Relaxed structures: Ca5Mg

One point defect at a time was put into Ca5Mg: Ca vacancy (next to 9 Ca and 3 Mg); Ca vacancy (next to 10 Ca and 2 Mg). The perfect cell has 36 atoms. Its lattice was held, and the atoms relaxed.

A neutral Ca vacancy (next to 9 Ca and 3 Mg) in Ca5Mg (P-62m), 36-atom cell, relaxed in r2SCAN:
{"group": "P-6", "cell": {"a": 11.446, "c": 12.368}, "sites": [["Ca", "1b", 0, 0, 0.5], ["Ca", "1c", "1/3", "2/3", 0], ["Ca", "1d", "1/3", "2/3", 0.5], ["Ca", "1e", "2/3", "1/3", 0], ["Ca", "1f", "2/3", "1/3", 0.5], ["Ca", "3j", 0.3129, 0.0058, 0], ["Ca", "3k", 0.0017, 0.3302, 0.5], ["Ca", "6l", 0.0979, 0.8732, 0.2467], ["Ca", "6l", 0.1058, 0.5534, 0.2472], ["Ca", "6l", 0.4427, 0.2265, 0.2524], ["Mg", "3j", 0.3539, 0.3511, 0], ["Mg", "3k", 0.0005, 0.6618, 0.5]]}

A neutral Ca vacancy (next to 9 Ca and 3 Mg) in Ca5Mg (P-62m), 36-atom cell, relaxed in PBEsol:
{"group": "P-6", "cell": {"a": 11.226, "c": 12.183}, "sites": [["Ca", "1a", 0, 0, 0], ["Ca", "1b", 0, 0, 0.5], ["Ca", "1c", "1/3", "2/3", 0], ["Ca", "1d", "1/3", "2/3", 0.5], ["Ca", "1f", "2/3", "1/3", 0.5], ["Ca", "3j", 0.3545, 0.027, 0], ["Ca", "3k", 0.3379, 0.0029, 0.5], ["Ca", "6l", 0.2198, 0.4398, 0.2474], ["Ca", "6l", 0.2235, 0.1163, 0.2524], ["Ca", "6l", 0.5412, 0.4322, 0.2465], ["Mg", "3j", 0.0173, 0.6857, 0], ["Mg", "3k", 0.005, 0.6707, 0.5]]}

A neutral Ca vacancy (next to 10 Ca and 2 Mg) in Ca5Mg (P-62m), 36-atom cell, relaxed in r2SCAN:
{"group": "Amm2", "cell": {"a": 12.368, "b": 11.446, "c": 19.825}, "sites": [["Ca", "2a", 0, 0, 0.2291], ["Ca", "2a", 0, 0, 0.5596], ["Ca", "2a", 0, 0, 0.8961], ["Ca", "2b", 0.5, 0, 0.5523], ["Ca", "2b", 0.5, 0, 0.8897], ["Ca", "4d", 0, 0.1603, 0.0568], ["Ca", "4d", 0, 0.1604, 0.7211], ["Ca", "4d", 0, 0.1618, 0.389], ["Ca", "4e", 0.5, 0.1555, 0.3728], ["Ca", "4e", 0.5, 0.156, 0.7156], ["Ca", "4e", 0.5, 0.1599, 0.0493], ["Ca", "8f", 0.2485, 0.1645, 0.8346], ["Ca", "8f", 0.2515, 0.1686, 0.5008], ["Ca", "8f", 0.2561, 0.1631, 0.1707], ["Mg", "4c", 0.2417, 0, 0.3391], ["Mg", "4c", 0.2498, 0, 0.0016], ["Mg", "4c", 0.2507, 0, 0.6662]]}

A neutral Ca vacancy (next to 10 Ca and 2 Mg) in Ca5Mg (P-62m), 36-atom cell, relaxed in PBEsol:
{"group": "Amm2", "cell": {"a": 12.183, "b": 11.226, "c": 19.444}, "sites": [["Ca", "2a", 0, 0, 0.5529], ["Ca", "2a", 0, 0, 0.8898], ["Ca", "2b", 0.5, 0, 0.2278], ["Ca", "2b", 0.5, 0, 0.5591], ["Ca", "2b", 0.5, 0, 0.895], ["Ca", "4d", 0, 0.1564, 0.3743], ["Ca", "4d", 0, 0.1575, 0.7166], ["Ca", "4d", 0, 0.1605, 0.0505], ["Ca", "4e", 0.5, 0.161, 0.0564], ["Ca", "4e", 0.5, 0.1614, 0.7211], ["Ca", "4e", 0.5, 0.1623, 0.3888], ["Ca", "8f", 0.2442, 0.1633, 0.1704], ["Ca", "8f", 0.2485, 0.1684, 0.5007], ["Ca", "8f", 0.2514, 0.1646, 0.8344], ["Mg", "4c", 0.2488, 0, 0.6664], ["Mg", "4c", 0.2503, 0, 0.0014], ["Mg", "4c", 0.2574, 0, 0.3382]]}
